CdMgZn3S2Te3 (Cm)

This crystal was modelled from CdZn4S2Te3 (Cm; itself made from ZnTe by substitution) by replacing 25% of the Zn by Mg in an ordered pattern.

How was it computed?
We optimised the atoms and lattice with plane-wave r2SCAN, keeping the symmetry. We then ran the hybrid HSE06 on the result. For comparison we relaxed it with PBEsol.

Computing times, on virtual CPUs of a shared AMD EPYC server
Method | k-points | One run
r2SCAN | 6×6×6 | 3.3 min on 1 CPU
PBEsol | 6×6×6 | 1.8 min on 1 CPU
r2SCAN+rVV10 | 6×6×6 | 88 s on 1 CPU
HSE06 | 3×3×3 | 52 s on 2 CPUs
One run is the wall time to compute the 10-atom cell from scratch, at fixed geometry with those k-points, plus any analysis of its bands, orbitals and charges, which differs between methods.

Spin-orbit coupling is left out of the properties listed below, though the crystal holds Te. The formation energy's elemental references include the S8 molecule.

Where are the atoms?
The crystal is monoclinic (Cm). Its primitive cell in extended XYZ format, in Å:
10
Lattice="0 -4.2488 0 -6.9794 2.1244 -0.0249 -1.9355 2.1244 -8.999" pbc="T T T"
S -5.153 0 -6.061
S -2.58 0 -0.453
Mg -4.02 0 -8.238
Zn -7.47 0 -6.275
Zn -1.375 0 -2.471
Zn -4.898 0 -0.862
Cd -4.545 2.124 -4.745
Te -8.242 2.124 -7.625
Te -1.834 -2.124 -3.963
Te -5.718 -2.124 -2.183

What does the calculation predict?
Band gap (eV): r2SCAN gives 1.77, HSE06 gives 2.20, PBEsol gives 1.22
Formation energy (eV/atom): r2SCAN gives −0.825, PBEsol gives −0.645
Volume per atom (Å³): r2SCAN gives 26.67, PBEsol gives 26.11
Mean static permittivity: r2SCAN gives 9.5
Bulk modulus (GPa): PBEsol gives 53
Harmonic-mean electron mass (m_e): r2SCAN gives 0.157, PBEsol gives 0.123

In r2SCAN the gap is direct; the valence edge is mainly Te p.

What is known of its stability?
At 0 K, r2SCAN finds no imaginary vibration at the zone centre. Its r2SCAN energy of mixing from CdZn4S2Te3 and CdMg4S2Te3 in the Cm structure is −27 meV/atom.